Relaxed structures: Sr2ScBiO6

In Sr2ScBiO6, one Sr atom in 8 was replaced by Y or Ba. All runs used one cell of 40 atoms, in which the atoms and the lattice relaxed.

Sr2ScBiO6 (P21/c), relaxed in r2SCAN:
{"group": "P2_1/c", "cell": {"a": 5.785, "b": 5.827, "c": 10.029, "beta": 125.2}, "sites": [["Bi", "2a", 0, 0, 0], ["O", "4e", 0.1754, 0.0186, 0.2499], ["O", "4e", 0.2522, 0.714, 0.0394], ["O", "4e", 0.3254, 0.214, 0.0394], ["Sc", "2d", 0.5, 0, 0.5], ["Sr", "4e", 0.2575, 0.0332, 0.7502]]}

Sr2ScBiO6 (P21/c), relaxed in HISS:
{"group": "P2_1/c", "cell": {"a": 5.739, "b": 5.779, "c": 9.951, "beta": 125.21}, "sites": [["Bi", "2a", 0, 0, 0], ["O", "4e", 0.1766, 0.0176, 0.2479], ["O", "4e", 0.2499, 0.7171, 0.0378], ["O", "4e", 0.3202, 0.2134, 0.0374], ["Sc", "2d", 0.5, 0, 0.5], ["Sr", "4e", 0.2569, 0.0315, 0.75]]}

Y substituting for Sr in Sr2ScBiO6 (P21/c), 1 in 8, relaxed in r2SCAN:
40
Lattice="5.7658 5.8684 -0.0072 -5.7596 5.8623 0.0009 -5.7608 -0.0074 8.1963" pbc="T T T"
Bi -0.014 0.03 0.013
Sc -2.821 2.922 0
Sc 2.869 2.945 0.015
Bi 0.005 5.873 0.006
O -4.099 4.627 0.33
O 1.252 7.531 0.399
O 1.093 1.785 0.494
O 1.556 4.532 0.509
O -2.098 2.787 1.937
O -0.489 5.557 2.035
O -6.232 5.715 2.043
Sr 0.035 9.06 2.047
Y 0.111 3.274 2.109
Sr -2.945 6.093 2.055
Sr 2.848 6.104 2.062
O -2.425 8.657 2.059
O 1.626 4.571 3.64
O 1.157 7.504 3.655
O -4.662 7.679 3.653
O -4.115 4.708 3.759
Bi -2.858 2.916 4.083
Sc -5.775 5.873 4.09
Sc 0.005 5.879 4.1
Bi -2.885 8.789 4.088
O -6.982 4.146 4.418
O -1.066 4.144 4.386
O -1.733 7.055 4.379
O -7.421 7.008 4.481
Sr -5.788 2.726 6.124
Sr -2.809 5.6 6.102
O -3.344 8.916 6.119
O -3.336 3.062 6.238
Sr -8.566 5.62 6.171
O -5.268 6 6.173
O 0.489 6.037 6.16
Sr -5.825 8.577 6.157
O -6.967 4.193 7.786
O -1.671 7.09 7.754
O -7.43 7.099 7.916
O -6.999 10.067 7.867

Y substituting for Sr in Sr2ScBiO6 (P21/c), 1 in 8, relaxed in PBEsol:
40
Lattice="5.7327 5.8555 -0.0044 -5.7307 5.8535 -0.0069 -5.7222 -0.0089 8.1586" pbc="T T T"
Bi -0.011 0.027 0.01
Sc -2.817 2.92 0.005
Sc 2.856 2.935 0.009
Bi 0.008 5.872 -0.002
O -4.048 4.636 0.328
O 1.265 7.57 0.426
O 1.077 1.807 0.483
O 1.586 4.501 0.541
O -2.101 2.79 1.986
O -6.21 5.688 2.039
Sr -2.92 6.092 2.025
Sr 2.828 6.099 2.045
O -2.373 8.61 2.031
Sr 0.051 9.057 2.034
Y 0.131 3.282 2.056
O -0.51 5.525 2.078
O 1.591 4.551 3.597
O 1.192 7.5 3.636
O -4.643 7.653 3.586
O -4.077 4.65 3.692
Bi -2.837 2.914 4.069
Sc -5.736 5.866 4.064
Sc 0.002 5.862 4.077
Bi -2.871 8.769 4.06
O -1.113 4.147 4.44
O -6.943 4.161 4.415
O -1.702 7.044 4.386
O -7.395 7.019 4.46
Sr -5.776 2.704 6.1
Sr -8.511 5.587 6.144
Sr -2.778 5.585 6.08
O -5.205 6.014 6.074
O 0.508 6.036 6.116
Sr -5.792 8.542 6.13
O -3.343 8.907 6.098
O -3.345 3.085 6.173
O -1.685 7.063 7.739
O -6.919 4.127 7.77
O -7.445 7.088 7.833
O -6.948 10.023 7.806

Y substituting for Sr in Sr2ScBiO6 (P21/c), 1 in 8, relaxed in HSE06:
40
Lattice="5.7504 5.8535 -0.0068 -5.7403 5.8436 0.0031 -5.7448 -0.0075 8.1777" pbc="T T T"
Bi -0.015 0.029 0.014
Sc -2.808 2.912 0.002
Sc 2.86 2.938 0.018
Bi 0.006 5.855 0.008
O -4.095 4.617 0.326
O 1.246 7.497 0.395
O 1.086 1.77 0.492
O 1.542 4.521 0.506
O -2.095 2.785 1.935
O -0.481 5.544 2.022
O -6.21 5.694 2.032
Sr 0.036 9.028 2.041
Y 0.111 3.266 2.108
Sr -2.934 6.069 2.052
Sr 2.84 6.085 2.059
O -2.417 8.629 2.064
O 1.628 4.552 3.633
O 1.158 7.486 3.647
O -4.635 7.66 3.649
O -4.102 4.689 3.754
Bi -2.849 2.908 4.078
Sc -5.756 5.852 4.08
Sc 0.007 5.864 4.092
Bi -2.873 8.763 4.079
O -6.969 4.127 4.406
O -1.061 4.127 4.373
O -1.733 7.041 4.37
O -7.398 6.99 4.466
Sr -5.769 2.722 6.114
Sr -2.801 5.589 6.091
Sr -5.8 8.559 6.147
O -3.326 8.891 6.095
O -3.325 3.059 6.223
Sr -8.538 5.606 6.16
O -5.256 5.984 6.171
O 0.486 6.023 6.157
O -1.658 7.067 7.743
O -6.946 4.191 7.767
O -7.398 7.075 7.905
O -6.972 10.045 7.854

Ba substituting for Sr in Sr2ScBiO6 (P21/c), 1 in 8, relaxed in r2SCAN:
40
Lattice="5.8133 5.8356 -0.0016 -5.8117 5.8341 0.0017 -5.8071 -0.0007 8.2238" pbc="T T T"
O 1.314 1.601 0.234
O -4.17 4.565 0.327
O 1.672 4.597 0.293
O 1.244 7.496 0.281
O -2.609 2.816 2.057
Ba 0.013 3.019 2.055
O -6.223 5.757 2.051
O -0.423 5.812 2.052
Sr -2.945 6.003 2.055
Sr 2.863 6.021 2.052
O -2.49 8.633 2.062
Sr 0.061 8.911 2.055
O -4.16 4.575 3.791
O 1.688 4.594 3.817
O 1.247 7.496 3.834
O -4.493 7.438 3.879
Bi -2.923 2.923 4.126
Sc -5.803 5.815 4.126
Sc 0.001 5.841 4.119
Bi -2.884 8.756 4.122
O -7.05 4.173 4.432
O -1.278 4.195 4.436
O -7.454 7.113 4.408
O -1.631 7.112 4.465
Sr -5.849 2.727 6.171
O -3.335 3.039 6.168
Sr -8.683 5.67 6.169
Sr -2.873 5.671 6.168
O -5.391 5.923 6.168
O 0.419 5.907 6.164
Sr -5.843 8.567 6.162
O -3.323 8.875 6.169
O -7.075 4.194 7.899
O -7.439 7.109 7.874
O -1.624 7.11 7.923
O -7.047 10.001 7.908
Bi -5.808 5.838 8.216
Sc -8.696 8.749 8.214
Sc -2.922 8.757 8.208
Bi -5.803 11.65 8.213

Ba substituting for Sr in Sr2ScBiO6 (P21/c), 1 in 8, relaxed in PBEsol:
40
Lattice="5.7872 5.8244 -0.0007 -5.7847 5.8219 0.0013 -5.7796 -0.0008 8.1888" pbc="T T T"
O 1.307 1.611 0.264
O 1.682 4.591 0.314
O 1.233 7.495 0.303
O -4.136 4.559 0.353
O -2.572 2.788 2.039
Ba 0.018 3.032 2.047
Sr -2.935 6.013 2.045
Sr 2.838 6.031 2.044
O -2.445 8.602 2.044
Sr 0.072 8.915 2.047
O -6.229 5.735 2.051
O -0.443 5.785 2.053
O -4.135 4.58 3.748
O 1.685 4.6 3.781
O -4.484 7.424 3.833
O 1.225 7.486 3.795
Bi -2.909 2.917 4.11
Sc -5.775 5.804 4.106
Sc 0.002 5.829 4.102
Bi -2.869 8.739 4.103
O -7.001 4.161 4.441
O -1.255 4.183 4.44
O -7.422 7.086 4.413
O -1.627 7.083 4.469
Sr -5.83 2.698 6.145
Sr -8.632 5.636 6.141
Sr -2.851 5.638 6.144
O -5.336 5.93 6.133
O 0.45 5.919 6.132
Sr -5.823 8.526 6.134
O -3.338 8.874 6.15
O -3.35 3.051 6.151
O -7.038 4.169 7.845
O -7.42 7.089 7.817
O -7.007 9.964 7.849
O -1.631 7.093 7.866
Bi -5.78 5.824 8.181
Sc -8.655 8.731 8.181
Sc -2.908 8.739 8.173
Bi -5.775 11.626 8.179

Ba substituting for Sr in Sr2ScBiO6 (P21/c), 1 in 8, relaxed in HSE06:
40
Lattice="5.7932 5.8209 -0.0022 -5.7922 5.8199 0.0023 -5.7881 -0.0004 8.1998" pbc="T T T"
O 1.305 1.591 0.236
O -4.163 4.556 0.323
O 1.656 4.588 0.29
O 1.237 7.47 0.278
Ba 0.015 3.013 2.049
O -6.2 5.743 2.038
O -0.416 5.796 2.037
Sr -2.934 5.987 2.05
Sr 2.852 6.002 2.047
Sr 0.061 8.886 2.048
O -2.599 2.802 2.059
O -2.485 8.611 2.064
O -4.144 4.556 3.782
O 1.682 4.572 3.806
O 1.249 7.479 3.827
O -4.472 7.425 3.867
Bi -2.913 2.916 4.113
Sc -5.784 5.802 4.114
Sc 0 5.827 4.107
Bi -2.875 8.734 4.11
O -7.035 4.161 4.416
O -1.282 4.182 4.415
O -7.434 7.104 4.396
O -1.629 7.102 4.449
O -3.32 3.032 6.142
Sr -2.864 5.658 6.148
Sr -5.824 8.549 6.145
O -3.309 8.854 6.143
Sr -5.831 2.723 6.154
Sr -8.654 5.658 6.153
O -5.377 5.91 6.158
O 0.414 5.894 6.154
O -7.048 4.193 7.881
O -7.408 7.089 7.856
O -1.611 7.09 7.901
O -7.022 9.985 7.887
Bi -5.789 5.824 8.192
Sc -8.668 8.728 8.19
Sc -2.913 8.735 8.184
Bi -5.785 11.622 8.189

Ba substituting for Sr in Sr2ScBiO6 (P21/c), 1 in 8, relaxed in HISS:
40
Lattice="5.7665 5.7881 -0.0028 -5.765 5.7866 0.0025 -5.7619 -0.001 8.1578" pbc="T T T"
O 1.299 1.57 0.22
O -4.156 4.529 0.31
O 1.635 4.561 0.278
O 1.233 7.417 0.264
Ba 0.013 2.988 2.038
O -6.154 5.719 2.02
O -0.4 5.77 2.018
Sr -2.918 5.944 2.04
Sr 2.842 5.96 2.037
Sr 0.058 8.828 2.038
O -2.6 2.793 2.057
O -2.489 8.567 2.062
O -4.126 4.519 3.774
O 1.673 4.533 3.795
O 1.256 7.435 3.82
O -4.44 7.382 3.862
Bi -2.9 2.899 4.092
Sc -5.757 5.769 4.093
Sc 0 5.793 4.085
Bi -2.862 8.684 4.089
O -7.015 4.137 4.378
O -1.289 4.158 4.378
O -7.4 7.074 4.363
O -1.621 7.072 4.415
Sr -5.801 2.716 6.122
O -3.289 3.008 6.102
Sr -8.617 5.634 6.122
Sr -2.854 5.634 6.115
O 0.396 5.849 6.129
O -5.367 5.866 6.134
Sr -5.795 8.509 6.114
O -3.278 8.798 6.104
O -7.361 7.05 7.827
O -7.016 4.181 7.853
O -1.592 7.05 7.871
O -6.991 9.94 7.86
Bi -5.763 5.791 8.15
Sc -8.628 8.678 8.148
Sc -2.898 8.685 8.143
Bi -5.757 11.556 8.147
